Relaxed structures: SnGe3O8

One point defect at a time was put into SnGe3O8: O vacancy (site 3 of 4); O vacancy (site 4 of 4); Ge vacancy (site 1 of 2). The perfect cell has 48 atoms. Its lattice was held, and the atoms relaxed.

A neutral O vacancy (site 3 of 4) in SnGe3O8 (P2/m), 48-atom cell, relaxed in r2SCAN:
47
Lattice="-4.483 -5.9187 -0.0162 -4.483 5.9187 -0.0162 4.4508 0 -9.0063" pbc="T T T"
Ge 0.005 0.022 -9.004
O -0.915 -4.425 -8.177
O -0.933 -1.452 -8.236
O -0.902 1.489 -8.198
O -0.877 4.461 -8.169
O 1.337 -2.94 -7.725
O -3.155 0.015 -7.726
O 1.335 0.002 -7.709
O 1.325 2.965 -7.718
Ge -2.285 -1.465 -6.899
Ge 2.23 -1.486 -6.858
Ge -2.267 1.494 -6.883
Ge 2.211 1.487 -6.865
O -1.437 -2.943 -6.063
O -5.92 0.001 -6.051
O -1.428 0.001 -6.053
O -1.413 2.962 -6.025
O -3.542 -1.488 -5.494
O 0.936 -1.489 -5.498
O -3.542 1.482 -5.52
O 0.938 1.481 -5.489
Sn -4.488 -0.002 -4.553
Sn -4.454 -2.968 -4.488
Sn -0.035 -2.966 -4.548
Sn -0.02 -0.008 -4.537
O -0.975 -1.489 -3.575
O -5.43 1.465 -3.599
O -0.969 1.471 -3.564
O -5.416 -1.474 -3.531
O -3.043 -3.012 -2.979
O 1.396 -0.051 -3.027
O -3.074 -0.014 -3.03
O -3.099 2.926 -3.043
Ge -2.243 -1.506 -2.182
Ge -2.239 1.45 -2.18
Ge -2.316 4.383 -2.236
Ge -6.619 1.382 -2.081
O -5.873 -2.97 -1.356
O -1.375 -0.009 -1.323
O -5.817 3.016 -1.314
O -3.656 -4.436 -0.852
O -3.664 -1.461 -0.901
O -3.631 1.485 -0.886
O -3.593 4.467 -0.855
Ge -4.497 -5.896 -0.017
Ge -4.499 -2.951 -0.04
Ge -4.479 2.986 -0.02

A neutral O vacancy (site 3 of 4) in SnGe3O8 (P2/m), 48-atom cell, relaxed in PBEsol:
47
Lattice="-4.4989 -5.944 -0.0127 -4.4989 5.944 -0.0127 4.4736 0 -9.0418" pbc="T T T"
Ge 0.027 0.016 -9.022
Ge 4.458 0.019 -9.04
O -0.933 -1.457 -8.272
O -0.909 -4.447 -8.204
O -0.909 1.487 -8.243
O -0.875 4.477 -8.197
O 1.349 -2.953 -7.751
O -3.163 0.013 -7.746
O 1.353 0 -7.728
O 1.336 2.973 -7.745
Ge -2.288 -1.473 -6.921
Ge 2.248 -1.495 -6.88
Ge -2.271 1.497 -6.908
Ge 2.23 1.494 -6.885
O -1.432 -2.954 -6.085
O -5.933 0 -6.067
O -1.424 0 -6.08
O -1.409 2.969 -6.053
O -3.547 -1.496 -5.507
O 0.949 -1.496 -5.512
O -3.546 1.488 -5.531
O 0.95 1.488 -5.503
Sn -0.026 -2.978 -4.561
Sn -4.497 -0.002 -4.567
Sn -0.018 -0.008 -4.555
Sn -4.472 -2.981 -4.506
O -0.977 -1.496 -3.592
O -5.44 1.471 -3.606
O -0.971 1.478 -3.581
O -5.426 -1.479 -3.542
O -3.056 -3.021 -2.987
O -3.081 -0.012 -3.039
O 1.403 -0.043 -3.038
O -3.105 2.944 -3.046
Ge -2.248 -1.504 -2.188
Ge -2.246 1.459 -2.187
Ge -2.316 4.408 -2.235
Ge -6.667 1.414 -2.106
O -5.894 -2.988 -1.353
O -1.382 -0.007 -1.326
O -5.844 3.029 -1.319
O -3.683 -1.466 -0.904
O -3.658 1.484 -0.894
O -3.609 4.485 -0.85
O -3.668 -4.456 -0.847
Ge -4.516 -2.965 -0.033
Ge -4.497 2.995 -0.02

A neutral O vacancy (site 3 of 4) in SnGe3O8 (P2/m), 48-atom cell, relaxed in r2SCAN+D3(BJ):
47
Lattice="-4.4717 -5.9085 -0.0131 -4.4717 5.9085 -0.0131 4.4457 0 -8.9866" pbc="T T T"
O -0.904 -4.419 -8.159
O -0.926 -1.457 -8.211
O -0.896 1.494 -8.171
O -0.871 4.453 -8.15
O 1.336 -2.936 -7.704
O -3.14 0.015 -7.703
O 1.324 0.002 -7.704
O 1.326 2.96 -7.698
Ge -2.269 -1.464 -6.877
Ge 2.219 -1.477 -6.851
Ge -2.253 1.492 -6.861
Ge 2.202 1.479 -6.859
O -1.429 -2.943 -6.044
O -5.903 0.002 -6.035
O -1.418 0.001 -6.032
O -1.408 2.962 -6.008
O -3.527 -1.485 -5.478
O 0.938 -1.485 -5.481
O -3.529 1.48 -5.501
O 0.94 1.477 -5.476
Sn -4.444 -2.963 -4.479
Sn -0.033 -2.961 -4.534
Sn -4.476 -0.003 -4.541
Sn -0.012 -0.006 -4.519
O -0.966 -1.485 -3.559
O -5.41 1.46 -3.573
O -0.963 1.468 -3.551
O -5.398 -1.471 -3.514
O -3.032 -3.008 -2.975
O -3.067 -0.014 -3.021
O 1.407 -0.044 -3.007
O -3.085 2.925 -3.035
Ge -2.239 -1.502 -2.175
Ge -2.233 1.447 -2.172
Ge -2.299 4.374 -2.221
Ge -6.602 1.388 -2.071
O -5.851 -2.967 -1.347
O -1.368 -0.01 -1.319
O -5.802 3.005 -1.308
O -3.651 -1.466 -0.9
O -3.618 1.49 -0.883
O -3.58 4.458 -0.851
O -3.635 -4.431 -0.849
Ge -4.483 -5.888 -0.014
Ge -4.484 -2.946 -0.034
Ge -4.469 0.024 -0.029
Ge -4.466 2.98 -0.014

A neutral O vacancy (site 4 of 4) in SnGe3O8 (P2/m), 48-atom cell, relaxed in r2SCAN:
47
Lattice="-4.483 -5.9187 -0.0162 -4.483 5.9187 -0.0162 4.4508 0 -9.0063" pbc="T T T"
Ge -0.03 -2.963 -9.006
Ge -0.03 0.008 -9.006
O -0.884 -4.463 -8.189
O -0.88 -1.477 -8.163
O -0.884 1.507 -8.187
O -0.926 4.441 -8.143
O 1.322 -2.963 -7.688
O -3.122 -0.009 -7.725
O 1.322 0.008 -7.689
O 1.361 2.974 -7.711
Ge -2.256 -1.477 -6.869
Ge -2.258 1.487 -6.883
Ge 2.226 1.477 -6.869
Ge 2.194 -1.477 -6.839
O -1.428 -2.962 -6.026
O -5.923 0.008 -6.03
O -1.428 0.008 -6.025
O -1.44 2.956 -6.013
O -3.547 -1.477 -5.494
O 0.934 -1.477 -5.451
O -3.545 1.488 -5.484
O 0.939 1.477 -5.468
Sn -0.032 -2.96 -4.502
Sn -4.499 0.006 -4.539
Sn -0.032 0.007 -4.502
Sn -0.015 2.959 -4.523
O -5.456 -1.477 -3.572
O -0.992 -1.476 -3.561
O -5.467 1.47 -3.556
O -0.984 1.496 -3.539
O -3.098 -2.955 -3.019
O -3.1 0.002 -3.019
O 1.363 -0.014 -2.952
O -3.121 2.981 -2.967
Ge -6.692 -1.476 -2.2
Ge -2.271 -1.476 -2.17
Ge -6.744 1.49 -2.169
Ge -2.261 1.476 -2.152
O -5.854 2.979 -1.357
O -5.876 -2.949 -1.309
O -5.874 -0.004 -1.31
O -1.373 -0.013 -1.341
O -3.623 -4.414 -0.868
O -3.636 -1.477 -0.861
O -3.624 1.461 -0.866
Ge -4.472 3.004 -0.032
Ge -4.468 5.876 -0.037

A neutral O vacancy (site 4 of 4) in SnGe3O8 (P2/m), 48-atom cell, relaxed in PBEsol:
47
Lattice="-4.4989 -5.944 -0.0127 -4.4989 5.944 -0.0127 4.4736 0 -9.0418" pbc="T T T"
Ge -0.021 -2.972 -9.038
Ge -0.021 0.006 -9.038
O -0.882 -4.478 -8.22
O -0.872 -1.483 -8.19
O -0.882 1.511 -8.22
O -0.926 4.461 -8.173
O 1.333 -2.976 -7.712
O -3.124 -0.008 -7.749
O 1.333 0.009 -7.712
O 1.375 2.986 -7.737
Ge -2.256 -1.483 -6.891
Ge 2.206 -1.483 -6.861
Ge -2.259 1.493 -6.906
Ge 2.24 1.484 -6.893
O -5.935 0.011 -6.051
O -1.425 -2.974 -6.047
O -1.425 0.007 -6.047
O -1.436 2.967 -6.039
O -3.553 -1.483 -5.509
O 0.947 -1.483 -5.458
O -3.547 1.5 -5.493
O 0.951 1.478 -5.481
Sn -4.505 0.009 -4.559
Sn -0.031 -2.973 -4.515
Sn -0.031 0.006 -4.515
Sn -0.006 2.968 -4.546
O -5.469 -1.483 -3.598
O -0.999 -1.483 -3.58
O -5.485 1.472 -3.568
O -0.986 1.506 -3.555
O -3.111 -2.968 -3.027
O -3.111 0.002 -3.027
O 1.361 -0.022 -2.95
O -3.138 2.999 -2.963
Ge -6.692 -1.483 -2.222
Ge -2.28 -1.483 -2.178
Ge -6.769 1.495 -2.171
Ge -2.27 1.482 -2.158
O -1.376 -0.013 -1.351
O -5.875 2.991 -1.364
O -5.901 -2.957 -1.308
O -5.901 -0.009 -1.308
O -3.639 -4.43 -0.865
O -3.651 -1.483 -0.861
O -3.639 1.463 -0.865
Ge -4.494 3.009 -0.024
Ge -4.493 5.912 -0.025

A neutral O vacancy (site 4 of 4) in SnGe3O8 (P2/m), 48-atom cell, relaxed in r2SCAN+D3(BJ):
47
Lattice="-4.4717 -5.9085 -0.0131 -4.4717 5.9085 -0.0131 4.4457 0 -8.9866" pbc="T T T"
Ge -0.025 -2.958 -8.984
Ge -0.025 0.007 -8.984
O -0.874 -4.456 -8.167
O -0.876 1.505 -8.164
O -0.874 -1.475 -8.142
O -0.911 4.433 -8.127
O 1.325 -2.957 -7.672
O -3.109 -0.01 -7.707
O 1.325 0.007 -7.672
O 1.362 2.97 -7.697
Ge -2.248 1.485 -6.864
Ge 2.226 1.474 -6.854
Ge -2.247 -1.474 -6.85
Ge 2.196 -1.475 -6.826
O -1.418 -2.956 -6.012
O -5.902 0.007 -6.012
O -1.419 0.007 -6.01
O -1.431 2.952 -5.998
O -3.534 -1.474 -5.476
O -3.532 1.482 -5.469
O 0.941 1.479 -5.457
O 0.938 -1.474 -5.441
Sn -0.027 -2.955 -4.493
Sn -4.489 0.004 -4.519
Sn -0.026 0.008 -4.493
Sn -0.016 2.956 -4.506
O -5.45 -1.474 -3.55
O -0.988 -1.474 -3.553
O -5.454 1.469 -3.544
O -0.983 1.491 -3.531
O -3.09 -2.949 -3.007
O -3.091 0.002 -3.007
O -3.114 2.971 -2.959
O 1.359 -0.009 -2.948
Ge -6.693 -1.473 -2.172
Ge -2.263 -1.473 -2.163
Ge -6.723 1.488 -2.159
Ge -2.253 1.474 -2.146
O -5.858 -2.948 -1.301
O -5.856 0 -1.302
O -1.364 -0.013 -1.336
O -5.833 2.975 -1.349
O -3.611 -4.406 -0.863
O -3.624 -1.475 -0.856
O -3.612 1.459 -0.861
Ge -4.457 2.997 -0.031
Ge -4.451 5.866 -0.038

A neutral Ge vacancy (site 1 of 2) in SnGe3O8 (P2/m), 48-atom cell, spin-polarized, relaxed in r2SCAN:
47
Lattice="-4.483 -5.9187 -0.0162 -4.483 5.9187 -0.0162 4.4508 0 -9.0063" pbc="T T T"
Ge -0.043 -5.911 -8.989
Ge -0.043 2.952 -8.989
O -0.883 -4.456 -8.152
O -0.894 -1.48 -8.19
O -0.883 1.496 -8.152
O -0.901 4.439 -8.137
O 1.319 -2.959 -7.708
O -3.138 -0.017 -7.749
O 1.319 0 -7.708
O 1.345 2.976 -7.733
Ge -2.271 -1.48 -6.896
Ge 2.214 -1.48 -6.85
Ge -2.284 1.493 -6.883
Ge 2.199 1.467 -6.866
O -1.444 -2.964 -6.059
O -1.444 0.005 -6.059
O -5.936 0.009 -6.032
O -1.453 2.95 -6.016
O -3.525 -1.48 -5.507
O 0.937 -1.48 -5.473
O -3.579 1.448 -5.523
O 0.904 1.511 -5.507
Sn -0.047 -2.969 -4.576
Sn -0.047 0.01 -4.576
Sn -4.497 -2.934 -4.49
Sn -4.497 -0.025 -4.49
O -5.545 -1.48 -3.64
O -0.946 -1.48 -3.574
O -5.454 1.486 -3.571
O -0.971 1.474 -3.555
O -3.056 -2.948 -2.986
O -3.056 -0.011 -2.986
O 1.293 0.181 -2.984
O -3.19 2.779 -3
Ge -2.243 -1.48 -2.176
Ge -6.661 1.49 -2.12
Ge -2.178 1.469 -2.104
O -5.786 -3.082 -1.316
O -1.317 -0.048 -1.315
O -5.786 0.123 -1.316
O -5.8 3.007 -1.331
O -3.608 -1.48 -0.855
O -3.578 -4.46 -0.837
O -3.578 1.501 -0.837
O -3.623 4.439 -0.848
Ge -4.491 -2.956 -0.046
Ge -4.491 -0.003 -0.046

A neutral Ge vacancy (site 1 of 2) in SnGe3O8 (P2/m), 48-atom cell, spin-polarized, relaxed in PBEsol:
47
Lattice="-4.4989 -5.944 -0.0127 -4.4989 5.944 -0.0127 4.4736 0 -9.0418" pbc="T T T"
O -0.875 -4.485 -8.184
O -0.888 -1.486 -8.213
O -0.875 1.513 -8.184
O -0.912 4.458 -8.165
O -3.141 -0.008 -7.758
O 1.332 -2.977 -7.733
O 1.332 0.005 -7.733
O 1.358 2.98 -7.746
Ge -2.26 -1.486 -6.902
Ge 2.218 -1.486 -6.881
Ge -2.278 1.484 -6.897
Ge 2.221 1.488 -6.884
O -1.42 -2.977 -6.062
O -5.957 0.009 -6.053
O -1.42 0.005 -6.062
O -1.458 2.963 -6.041
O -3.537 -1.486 -5.534
O 0.936 -1.486 -5.51
O -3.587 1.452 -5.54
O 0.912 1.52 -5.527
Sn -4.492 2.965 -4.553
Sn -4.521 -2.947 -4.518
Sn -4.521 -0.025 -4.518
Sn 0.007 0.007 -4.541
O -5.508 -1.486 -3.602
O -0.948 -1.486 -3.581
O -5.484 1.49 -3.594
O -0.985 1.482 -3.581
O -3.085 -2.949 -3.006
O -3.085 -0.023 -3.006
O 1.367 0.163 -3.029
O -3.132 2.809 -3.042
Ge -2.247 -1.486 -2.18
Ge -6.736 1.491 -2.171
Ge -2.237 1.481 -2.158
O -5.822 -3.13 -1.29
O -1.366 -0.028 -1.323
O -5.822 0.158 -1.29
O -5.865 3 -1.335
O -3.641 -1.486 -0.855
O -3.607 -4.473 -0.834
O -3.607 1.501 -0.834
O -3.65 4.458 -0.834
Ge -4.5 -2.974 -0.017
Ge -4.5 0.002 -0.017
Ge -4.494 3 -0.023
Ge -4.494 5.916 -0.023

A neutral Ge vacancy (site 1 of 2) in SnGe3O8 (P2/m), 48-atom cell, spin-polarized, relaxed in r2SCAN+D3(BJ):
47
Lattice="-4.4717 -5.9085 -0.0131 -4.4717 5.9085 -0.0131 4.4457 0 -8.9866" pbc="T T T"
Ge -4.506 0.007 -8.982
Ge -0.034 2.948 -8.969
O -0.886 -1.477 -8.166
O -0.877 -4.447 -8.133
O -0.877 1.493 -8.133
O -0.892 4.431 -8.118
O 1.32 -2.954 -7.69
O -3.126 -0.017 -7.726
O 1.32 0 -7.69
O 1.346 2.972 -7.713
Ge -2.259 -1.477 -6.875
Ge -2.273 1.489 -6.864
Ge 2.199 1.465 -6.851
Ge 2.214 -1.477 -6.837
O -1.434 -2.959 -6.041
O -5.913 0.009 -6.014
O -1.434 0.005 -6.041
O -1.442 2.945 -6.001
O -3.512 -1.477 -5.488
O 0.943 -1.477 -5.46
O -3.563 1.445 -5.505
O 0.909 1.509 -5.492
Sn -0.039 -2.963 -4.563
Sn -0.039 0.009 -4.563
Sn -4.486 -2.929 -4.474
Sn -4.486 -0.025 -4.474
O -5.541 -1.477 -3.623
O -0.944 -1.477 -3.564
O -5.441 1.484 -3.559
O -0.97 1.47 -3.546
O -3.05 -2.945 -2.977
O -3.05 -0.01 -2.977
O 1.292 0.171 -2.972
O -3.179 2.783 -2.985
Ge -2.236 -1.477 -2.17
Ge -6.643 1.485 -2.11
Ge -2.171 1.469 -2.097
O -5.773 -3.07 -1.311
O -1.312 -0.047 -1.312
O -5.773 0.116 -1.311
O -5.784 3.001 -1.325
O -3.595 -1.477 -0.851
O -3.569 -4.452 -0.833
O -3.569 1.497 -0.833
O -3.607 4.431 -0.846
Ge -4.481 -2.95 -0.044
Ge -4.481 -0.004 -0.044
